Relaxed structures: W5MoN6

In W5MoN6, every Mo atom was replaced by Ti, V or Ru. Each began in the structure of W5MoN6, and the atoms and the lattice relaxed within its symmetry.

W5MoN6 (P-6m2), relaxed in PBEsol (our DFT code):
{"group": "P-6m2", "cell": {"a": 2.842, "c": 17.224}, "sites": [["Mo", "1a", 0, 0, 0], ["N", "2i", "2/3", "1/3", 0.0862], ["N", "2i", "2/3", "1/3", 0.2492], ["N", "2i", "2/3", "1/3", 0.4159], ["W", "1b", 0, 0, 0.5], ["W", "2g", 0, 0, 0.1659], ["W", "2g", 0, 0, 0.333]]}

W5MoN6 (P-6m2), relaxed in BEEF-vdW (VASP):
{"group": "P-6m2", "cell": {"a": 2.871, "c": 17.489}, "sites": [["Mo", "1a", 0, 0, 0], ["N", "2i", "2/3", "1/3", 0.0871], ["N", "2i", "2/3", "1/3", 0.2492], ["N", "2i", "2/3", "1/3", 0.4158], ["W", "1b", 0, 0, 0.5], ["W", "2g", 0, 0, 0.1661], ["W", "2g", 0, 0, 0.333]]}

W5MoN6 (P-6m2), relaxed in optB86b-vdW (VASP):
{"group": "P-6m2", "cell": {"a": 2.855, "c": 17.361}, "sites": [["Mo", "1a", 0, 0, 0], ["N", "2i", "2/3", "1/3", 0.0858], ["N", "2i", "2/3", "1/3", 0.2492], ["N", "2i", "2/3", "1/3", 0.416], ["W", "1b", 0, 0, 0.5], ["W", "2g", 0, 0, 0.1659], ["W", "2g", 0, 0, 0.3329]]}

W5MoN6 (P-6m2), relaxed in HSE06 (our DFT code):
{"group": "P-6m2", "cell": {"a": 2.839, "c": 17.213}, "sites": [["Mo", "1a", 0, 0, 0], ["N", "2i", "2/3", "1/3", 0.0869], ["N", "2i", "2/3", "1/3", 0.2492], ["N", "2i", "2/3", "1/3", 0.4152], ["W", "1b", 0, 0, 0.5], ["W", "2g", 0, 0, 0.1661], ["W", "2g", 0, 0, 0.3328]]}

W5TiN6 (P-6m2), relaxed in PBEsol (our DFT code):
{"group": "P-6m2", "cell": {"a": 2.845, "c": 17.029}, "sites": [["N", "2i", "2/3", "1/3", 0.0829], ["N", "2i", "2/3", "1/3", 0.2452], ["N", "2i", "2/3", "1/3", 0.4145], ["Ti", "1a", 0, 0, 0], ["W", "1b", 0, 0, 0.5], ["W", "2g", 0, 0, 0.163], ["W", "2g", 0, 0, 0.3313]]}

W5TiN6 (P-6m2), relaxed in r2SCAN (our DFT code):
{"group": "P-6m2", "cell": {"a": 2.856, "c": 17.135}, "sites": [["N", "2i", "2/3", "1/3", 0.0837], ["N", "2i", "2/3", "1/3", 0.2452], ["N", "2i", "2/3", "1/3", 0.4142], ["Ti", "1a", 0, 0, 0], ["W", "1b", 0, 0, 0.5], ["W", "2g", 0, 0, 0.1631], ["W", "2g", 0, 0, 0.3313]]}

W5TiN6 (P-6m2), relaxed in HSE06 (our DFT code):
{"group": "P-6m2", "cell": {"a": 2.845, "c": 17.015}, "sites": [["N", "2i", "2/3", "1/3", 0.084], ["N", "2i", "2/3", "1/3", 0.2454], ["N", "2i", "2/3", "1/3", 0.4137], ["Ti", "1a", 0, 0, 0], ["W", "1b", 0, 0, 0.5], ["W", "2g", 0, 0, 0.1633], ["W", "2g", 0, 0, 0.3316]]}

W5VN6 (P-6m2), relaxed in PBEsol (our DFT code):
{"group": "P-6m2", "cell": {"a": 2.828, "c": 16.97}, "sites": [["N", "2i", "2/3", "1/3", 0.0776], ["N", "2i", "2/3", "1/3", 0.2431], ["N", "2i", "2/3", "1/3", 0.4148], ["V", "1a", 0, 0, 0], ["W", "1b", 0, 0, 0.5], ["W", "2g", 0, 0, 0.1601], ["W", "2g", 0, 0, 0.33]]}

W5VN6 (P-6m2), relaxed in BEEF-vdW (VASP):
{"group": "P-6m2", "cell": {"a": 2.858, "c": 17.217}, "sites": [["N", "2i", "2/3", "1/3", 0.0779], ["N", "2i", "2/3", "1/3", 0.2428], ["N", "2i", "2/3", "1/3", 0.4146], ["V", "1a", 0, 0, 0], ["W", "1b", 0, 0, 0.5], ["W", "2g", 0, 0, 0.1599], ["W", "2g", 0, 0, 0.3298]]}

W5VN6 (P-6m2), relaxed in optB86b-vdW (VASP):
{"group": "P-6m2", "cell": {"a": 2.843, "c": 17.101}, "sites": [["N", "2i", "2/3", "1/3", 0.0776], ["N", "2i", "2/3", "1/3", 0.2432], ["N", "2i", "2/3", "1/3", 0.4147], ["V", "1a", 0, 0, 0], ["W", "1b", 0, 0, 0.5], ["W", "2g", 0, 0, 0.1601], ["W", "2g", 0, 0, 0.33]]}

W5VN6 (P-6m2), relaxed in HSE06 (our DFT code):
{"group": "P-6m2", "cell": {"a": 2.826, "c": 16.955}, "sites": [["N", "2i", "2/3", "1/3", 0.0774], ["N", "2i", "2/3", "1/3", 0.2422], ["N", "2i", "2/3", "1/3", 0.4148], ["V", "1a", 0, 0, 0], ["W", "1b", 0, 0, 0.5], ["W", "2g", 0, 0, 0.1597], ["W", "2g", 0, 0, 0.33]]}

W5RuN6 (P-6m2), unstable to distortion according to a learned potential, relaxed in r2SCAN (our DFT code):
{"group": "P-6m2", "cell": {"a": 2.855, "c": 17.393}, "sites": [["N", "2i", "2/3", "1/3", 0.0963], ["N", "2i", "2/3", "1/3", 0.2504], ["N", "2i", "2/3", "1/3", 0.4135], ["Ru", "1a", 0, 0, 0], ["W", "1b", 0, 0, 0.5], ["W", "2g", 0, 0, 0.1683], ["W", "2g", 0, 0, 0.3336]]}

W5RuN6 (P-6m2), unstable to distortion according to a learned potential, relaxed in HSE06 (our DFT code):
{"group": "P-6m2", "cell": {"a": 2.843, "c": 17.259}, "sites": [["N", "2i", "2/3", "1/3", 0.0953], ["N", "2i", "2/3", "1/3", 0.2495], ["N", "2i", "2/3", "1/3", 0.4123], ["Ru", "1a", 0, 0, 0], ["W", "1b", 0, 0, 0.5], ["W", "2g", 0, 0, 0.1673], ["W", "2g", 0, 0, 0.3328]]}
